Computed properties of NbCl3Br (C2/m)

The starting structure is a calculated one from the Open Quantum Materials Database.

HSE06+D3: hybrid DFT (VASP), gave the structure
r2SCAN+D3(BJ): meta-GGA DFT (VASP), relaxed for itself
MACE-MPA-0+D3(BJ): machine-learned potential, relaxed for itself
r2SCAN: meta-GGA DFT (Quantum ESPRESSO), at the HSE06+D3 geometry

Computing times, on virtual CPUs of a shared Intel Xeon server
Method | k-points | One run
HSE06+D3 (VASP) | 2×2×2 | not given
r2SCAN+D3(BJ) (VASP) | 5×5×4 | not given
r2SCAN (Quantum ESPRESSO) | 5×5×4 | 9 min on 8 CPUs
OFR2 (VASP) | 5×5×4 | not given
RS-DDH (VASP) | 3×3×2 | not given
MACE-MPA-0+D3(BJ) | n/a | under 1 s on 1 CPU
One run is the wall time to compute the 10-atom cell from scratch, at fixed geometry with those k-points, plus any analysis of its bands, orbitals and charges, which differs between methods. One run of RS-DDH (VASP) leaves out the run for its permittivity. Semilocal runs correct the energies, forces and stresses of HSE06+D3 (VASP) for a coarse k-mesh, and a single run's time leaves them out.

The formation energy's elemental references include the Br2 molecule. HSE06+D3 (VASP): In tests on layered crystals, this functional mostly had a layer's own lattice within 1%, but put the layers 2 to 3% too far apart. The HSE06+D3 k-mesh is coarse, which can put its gap about 0.1 eV off.

Property | HSE06+D3 | r2SCAN+D3(BJ) | MACE-MPA-0+D3(BJ) | r2SCAN
Band gap (eV) | 2.08 | 1.23 | n/a | 1.28
Formation energy (eV/atom) | n/a | −1.506 | −1.401 | n/a
Volume per atom (Å³) | 26.96 | 25.63 | 26.95 | n/a
Bulk modulus (GPa) | 13 | 18 | 13 | n/a
Harmonic-mean electron mass (m_e) | n/a | 2.204 | n/a | n/a
Shear modulus (GPa) | 6 | 9 | 7 | n/a

In HSE06+D3 the gap is nearly direct; the conduction edge is mainly Nb d. Local-orbital LDA in the program SIESTA disagrees on the volume per atom, giving 22.44 Å³. The hybrid RS-DDH in the program VASP disagrees on the band gap, giving 2.67 eV.

At 0 K, rev-vdW-DF2 in the program VASP finds no imaginary vibration at the zone centre.

{"space_group": "C2/m (No. 12)", "abc_angstrom": [12.412, 6.897, 8.305], "angles": [90, 130.68, 90], "sites": [["Cl", "4i", 0.6736, 0, 0.1533], ["Cl", "8j", 0.0204, 0.2433, 0.2947], ["Br", "4i", 0.2163, 0, 0.1899], ["Nb", "4g", 0, 0.2207, 0]]}